Relaxed structures: CdHgTe2

The Cd and Hg atoms of CdHgTe2 were arranged in different patterns on the sites that they share. All patterns used one cell of 16 atoms with 8 of these sites, and the atoms and the lattice relaxed.

CdHgTe2 (P3m1), P3m1 order with 38% unlike pairs, relaxed in PBE (VASP):
{"group": "P3m1", "cell": {"a": 4.691, "c": 30.754}, "sites": [["Cd", "1a", 0, 0, 0.2497], ["Cd", "1a", 0, 0, 0.9998], ["Cd", "1b", "1/3", "2/3", 0.6255], ["Cd", "1b", "1/3", "2/3", 0.8753], ["Hg", "1a", 0, 0, 0.5002], ["Hg", "1a", 0, 0, 0.7502], ["Hg", "1b", "1/3", "2/3", 0.1245], ["Hg", "1b", "1/3", "2/3", 0.3746], ["Te", "1a", 0, 0, 0.1562], ["Te", "1a", 0, 0, 0.4064], ["Te", "1a", 0, 0, 0.6563], ["Te", "1a", 0, 0, 0.9062], ["Te", "1b", "1/3", "2/3", 0.0307], ["Te", "1b", "1/3", "2/3", 0.2807], ["Te", "1b", "1/3", "2/3", 0.5318], ["Te", "1b", "1/3", "2/3", 0.7817]]}

CdHgTe2 (P3m1), P3m1 order with 50% unlike pairs, relaxed in PBE (VASP):
{"group": "P3m1", "cell": {"a": 4.692, "c": 7.687}, "sites": [["Cd", "1b", "1/3", "2/3", 0.9997], ["Hg", "1a", 0, 0, 0.4985], ["Te", "1a", 0, 0, 0.1231], ["Te", "1b", "1/3", "2/3", 0.6251]]}

CdHgTe2 (P3m1), P3m1 order with 25% unlike pairs, relaxed in PBE (VASP):
{"group": "P3m1", "cell": {"a": 4.691, "c": 30.761}, "sites": [["Cd", "1a", 0, 0, 0.2493], ["Cd", "1a", 0, 0, 0.7506], ["Cd", "1a", 0, 0, 0.9994], ["Cd", "1b", "1/3", "2/3", 0.8749], ["Hg", "1a", 0, 0, 0.4999], ["Hg", "1b", "1/3", "2/3", 0.1242], ["Hg", "1b", "1/3", "2/3", 0.3742], ["Hg", "1b", "1/3", "2/3", 0.6254], ["Te", "1a", 0, 0, 0.1559], ["Te", "1a", 0, 0, 0.4061], ["Te", "1a", 0, 0, 0.6569], ["Te", "1a", 0, 0, 0.9059], ["Te", "1b", "1/3", "2/3", 0.0304], ["Te", "1b", "1/3", "2/3", 0.2804], ["Te", "1b", "1/3", "2/3", 0.5316], ["Te", "1b", "1/3", "2/3", 0.7814]]}

CdHgTe2 (P3m1), P3m1 order with 12% unlike pairs, relaxed in PBE (VASP):
{"group": "P3m1", "cell": {"a": 4.69, "c": 30.769}, "sites": [["Cd", "1a", 0, 0, 0.2489], ["Cd", "1a", 0, 0, 0], ["Cd", "1b", "1/3", "2/3", 0.1244], ["Cd", "1b", "1/3", "2/3", 0.8756], ["Hg", "1a", 0, 0, 0.4994], ["Hg", "1a", 0, 0, 0.7506], ["Hg", "1b", "1/3", "2/3", 0.3738], ["Hg", "1b", "1/3", "2/3", 0.6251], ["Te", "1a", 0, 0, 0.1555], ["Te", "1a", 0, 0, 0.4057], ["Te", "1a", 0, 0, 0.6568], ["Te", "1a", 0, 0, 0.9065], ["Te", "1b", "1/3", "2/3", 0.031], ["Te", "1b", "1/3", "2/3", 0.28], ["Te", "1b", "1/3", "2/3", 0.5313], ["Te", "1b", "1/3", "2/3", 0.7821]]}
